Relaxed structures: InB2N3

In InB2N3, every In atom was replaced by Sc or Sb. Each began in the structure of InB2N3, and the atoms and the lattice relaxed within its symmetry.

ScB2N3 (Fmm2), unstable to distortion according to a learned potential, relaxed in LDA (SIESTA):
{"group": "Fmm2", "cell": {"a": 5.524, "b": 8.479, "c": 4.834}, "sites": [["B", "8c", 0, 0.1699, 0.168], ["N", "4a", 0, 0, 0.0887], ["N", "8c", 0, 0.208, 0.4582], ["Sc", "4a", 0, 0, 0.659]]}

SbB2N3 (Fmm2), unstable to distortion according to a learned potential, relaxed in LDA (SIESTA):
{"group": "Fmm2", "cell": {"a": 5.955, "b": 8.76, "c": 5.03}, "sites": [["B", "8c", 0, 0.1715, 0.1655], ["N", "4a", 0, 0, 0.1767], ["N", "8c", 0, 0.2294, 0.4402], ["Sb", "4a", 0, 0, 0.6119]]}
